Relaxed structures: Ba7In3O2

In Ba7In3O2, one Ba atom in 14 (site 3 of 4) was replaced by Y or La. All runs used one cell of 24 atoms, in which the atoms and the lattice relaxed.

Ba7In3O2 (P2/m), relaxed in r2SCAN:
{"group": "P2/m", "cell": {"a": 5.409, "b": 5.585, "c": 13.584, "beta": 101.47}, "sites": [["Ba", "1a", 0, 0, 0], ["Ba", "2m", 0.2039, 0, 0.408], ["Ba", "2m", 0.4007, 0, 0.8016], ["Ba", "2n", 0.1061, 0.5, 0.2119], ["In", "1e", 0.5, 0.5, 0], ["In", "2n", 0.2927, 0.5, 0.5835], ["O", "2m", 0.1039, 0, 0.208]]}

Ba7In3O2 (P2/m), relaxed in PBEsol:
{"group": "P2/m", "cell": {"a": 5.328, "b": 5.487, "c": 13.354, "beta": 101.5}, "sites": [["Ba", "1a", 0, 0, 0], ["Ba", "2m", 0.204, 0, 0.4088], ["Ba", "2m", 0.4006, 0, 0.802], ["Ba", "2n", 0.1072, 0.5, 0.213], ["In", "1e", 0.5, 0.5, 0], ["In", "2n", 0.293, 0.5, 0.5844], ["O", "2m", 0.1045, 0, 0.2085]]}

Ba7In3O2 (P2/m), relaxed in r2SCAN+D3(BJ)-ATM:
{"group": "P2/m", "cell": {"a": 5.382, "b": 5.56, "c": 13.51, "beta": 101.48}, "sites": [["Ba", "1a", 0, 0, 0], ["Ba", "2m", 0.2042, 0, 0.4087], ["Ba", "2m", 0.4007, 0, 0.8017], ["Ba", "2n", 0.1064, 0.5, 0.2128], ["In", "1e", 0.5, 0.5, 0], ["In", "2n", 0.2927, 0.5, 0.5836], ["O", "2m", 0.104, 0, 0.2082]]}

Ba7In3O2 (P2/m), relaxed in HSE06:
{"group": "P2/m", "cell": {"a": 5.389, "b": 5.621, "c": 13.612, "beta": 101.41}, "sites": [["Ba", "1a", 0, 0, 0], ["Ba", "2m", 0.2035, 0, 0.4066], ["Ba", "2m", 0.4003, 0, 0.801], ["Ba", "2n", 0.1057, 0.5, 0.2113], ["In", "1e", 0.5, 0.5, 0], ["In", "2n", 0.2915, 0.5, 0.5814], ["O", "2m", 0.1039, 0, 0.208]]}

Y substituting for Ba (site 3 of 4) in Ba7In3O2 (P2/m), 1 in 14, relaxed in r2SCAN:
24
Lattice="-5.3352 0.0015 5.56 5.3352 -0.0015 5.56 2.6639 13.2002 0" pbc="T T T"
Ba 0.005 2.802 2.782
In 2.668 5.53 2.775
In -0.006 7.796 2.806
Ba 2.66 10.414 2.784
In -0.009 13.083 2.795
Ba 2.668 2.392 5.56
Ba -2.662 2.789 5.56
O 0.001 2.763 5.56
O 5.338 2.77 5.56
Ba 0.102 5.423 5.56
Ba 5.233 5.417 5.56
Ba -2.686 7.783 5.56
Ba 2.685 7.842 5.56
O -2.272 10.449 5.56
Y -0.018 10.408 5.56
O 2.236 10.452 5.56
Ba 5.366 10.697 5.56
Ba -2.423 13.19 5.56
Ba 2.418 13.178 5.56
Ba 0.005 2.802 8.338
In 2.668 5.53 8.345
In -0.006 7.796 8.314
Ba 2.66 10.414 8.336
In -0.009 13.083 8.325

Y substituting for Ba (site 3 of 4) in Ba7In3O2 (P2/m), 1 in 14, relaxed in PBEsol:
24
Lattice="-5.2457 0.002 5.4662 5.2457 -0.002 5.4662 2.6179 12.9876 0" pbc="T T T"
Ba 0.008 2.77 2.736
In 2.623 5.436 2.728
Ba 2.612 10.241 2.737
In -0.006 7.677 2.762
In -0.009 12.871 2.759
Ba 2.622 2.339 5.466
Ba -2.613 2.732 5.466
O 0.007 2.731 5.466
O 5.244 2.736 5.466
Ba 5.139 5.333 5.466
Ba 0.104 5.353 5.466
Ba -2.667 7.651 5.466
Ba 2.664 7.713 5.466
Y -0.021 10.232 5.466
O -2.252 10.281 5.466
O 2.211 10.284 5.466
Ba 5.279 10.518 5.466
Ba -2.396 12.975 5.466
Ba 2.386 12.963 5.466
Ba 0.008 2.77 8.197
In 2.623 5.436 8.204
In -0.006 7.677 8.171
Ba 2.612 10.241 8.195
In -0.009 12.871 8.174

Y substituting for Ba (site 3 of 4) in Ba7In3O2 (P2/m), 1 in 14, relaxed in r2SCAN+D3(BJ)-ATM:
24
Lattice="-5.3061 0.0014 5.535 5.3061 -0.0014 5.535 2.6495 13.1263 0" pbc="T T T"
Ba 0.006 2.802 2.77
In 2.654 5.497 2.763
In -0.004 7.751 2.793
Ba 2.643 10.35 2.772
In -0.008 13.01 2.791
Ba 2.654 2.385 5.535
Ba -2.648 2.746 5.535
O 0.004 2.752 5.535
O 5.307 2.758 5.535
Ba 0.091 5.401 5.535
Ba 5.214 5.397 5.535
Ba -2.672 7.732 5.535
Ba 2.67 7.789 5.535
O -2.276 10.391 5.535
Y -0.02 10.359 5.535
O 2.231 10.393 5.535
Ba 5.347 10.625 5.535
Ba -2.43 13.118 5.535
Ba 2.427 13.105 5.535
Ba 0.006 2.802 8.3
In 2.654 5.497 8.307
In -0.004 7.751 8.277
Ba 2.643 10.35 8.298
In -0.008 13.01 8.28

Y substituting for Ba (site 3 of 4) in Ba7In3O2 (P2/m), 1 in 14, relaxed in HSE06:
24
Lattice="-5.3264 0.001 5.5834 5.3264 -0.001 5.5834 2.6608 13.2288 0" pbc="T T T"
Ba 0.005 2.796 2.794
In 2.663 5.565 2.788
In -0.004 7.791 2.818
Ba 2.659 10.438 2.803
In -0.009 13.111 2.799
Ba 2.663 2.396 5.583
Ba -2.657 2.829 5.583
O -0.002 2.767 5.583
O 5.332 2.774 5.583
Ba 0.113 5.417 5.583
Ba 5.212 5.411 5.583
Ba -2.678 7.806 5.583
Ba 2.679 7.88 5.583
Y -0.026 10.424 5.583
O -2.269 10.47 5.583
O 2.206 10.471 5.583
Ba 5.396 10.729 5.583
Ba -2.397 13.226 5.583
Ba 2.398 13.205 5.583
In -0.004 7.791 8.349
Ba 0.005 2.796 8.372
In 2.663 5.565 8.379
Ba 2.659 10.438 8.364
In -0.009 13.111 8.368

La substituting for Ba (site 3 of 4) in Ba7In3O2 (P2/m), 1 in 14, relaxed in r2SCAN:
24
Lattice="-5.3669 0.0013 5.5697 5.3669 -0.0013 5.5697 2.6803 13.2434 0" pbc="T T T"
Ba 0.003 2.82 2.785
In 2.682 5.522 2.788
In -0.002 7.792 2.798
Ba 2.675 10.429 2.785
In -0.004 13.141 2.839
Ba -5.289 0.018 5.57
Ba -0.077 0.016 5.57
Ba 2.686 2.534 5.57
Ba -2.683 2.67 5.57
O 0.004 2.765 5.57
O 5.365 2.77 5.57
Ba 0.035 5.422 5.57
Ba 5.33 5.432 5.57
Ba -2.677 7.804 5.57
Ba 2.679 7.825 5.57
O -2.412 10.499 5.57
O 2.398 10.501 5.57
La -0.007 10.598 5.57
Ba 5.368 10.663 5.57
In -0.002 7.792 8.342
In -0.004 13.141 8.3
Ba 0.003 2.82 8.355
In 2.682 5.522 8.352
Ba 2.675 10.429 8.355

La substituting for Ba (site 3 of 4) in Ba7In3O2 (P2/m), 1 in 14, relaxed in PBEsol:
24
Lattice="-5.2738 0.0006 5.4752 5.2738 -0.0006 5.4752 2.6354 13.0299 0" pbc="T T T"
Ba 0.001 2.792 2.738
In 2.634 5.429 2.74
Ba 2.63 10.258 2.736
In 0.001 7.673 2.753
In -0.002 12.929 2.796
Ba -5.213 0.007 5.475
Ba -0.06 0.009 5.475
Ba 2.638 2.483 5.475
Ba -2.636 2.603 5.475
O 0.006 2.732 5.475
O 5.269 2.738 5.475
Ba 0.033 5.348 5.475
Ba 5.242 5.351 5.475
Ba -2.643 7.677 5.475
Ba 2.65 7.696 5.475
O -2.378 10.328 5.475
O 2.375 10.331 5.475
La -0.004 10.421 5.475
Ba 5.271 10.475 5.475
Ba 0.001 2.792 8.213
In 2.634 5.429 8.211
In 0.001 7.673 8.197
Ba 2.63 10.258 8.214
In -0.002 12.929 8.154

La substituting for Ba (site 3 of 4) in Ba7In3O2 (P2/m), 1 in 14, relaxed in r2SCAN+D3(BJ)-ATM:
24
Lattice="-5.3373 0.0011 5.5437 5.3373 -0.0011 5.5437 2.6658 13.1744 0" pbc="T T T"
Ba 0.003 2.817 2.772
In 2.667 5.494 2.775
In -0.002 7.751 2.782
Ba 2.661 10.365 2.771
In -0.004 13.074 2.831
Ba -5.281 0.016 5.544
Ba -0.055 0.016 5.544
Ba 2.671 2.53 5.544
Ba -2.669 2.636 5.544
O 0.005 2.756 5.544
O 5.334 2.76 5.544
Ba 0.025 5.402 5.544
Ba 5.309 5.413 5.544
Ba -2.659 7.758 5.544
Ba 2.662 7.774 5.544
O -2.411 10.442 5.544
O 2.399 10.444 5.544
La -0.006 10.554 5.544
Ba 5.338 10.591 5.544
Ba 0.003 2.817 8.316
In 2.667 5.494 8.312
In -0.002 7.751 8.306
Ba 2.661 10.365 8.316
In -0.004 13.074 8.257

La substituting for Ba (site 3 of 4) in Ba7In3O2 (P2/m), 1 in 14, relaxed in HSE06:
24
Lattice="-5.3626 0.0019 5.5907 5.3626 -0.0019 5.5907 2.6765 13.2645 0" pbc="T T T"
Ba 0.006 2.811 2.795
In 2.681 5.551 2.799
In -0.004 7.788 2.809
Ba 2.671 10.452 2.796
In -0.007 13.165 2.841
Ba -5.26 0.023 5.591
Ba -0.101 0.019 5.591
Ba 2.683 2.532 5.591
Ba -2.68 2.711 5.591
O 0.002 2.766 5.591
O 5.363 2.77 5.591
Ba 0.046 5.415 5.591
Ba 5.313 5.421 5.591
Ba -2.682 7.826 5.591
Ba 2.681 7.854 5.591
O -2.4 10.512 5.591
O 2.378 10.513 5.591
La -0.012 10.593 5.591
Ba 5.368 10.689 5.591
In -0.007 13.165 8.34
Ba 0.006 2.811 8.386
In 2.681 5.551 8.382
In -0.004 7.788 8.372
Ba 2.671 10.452 8.385
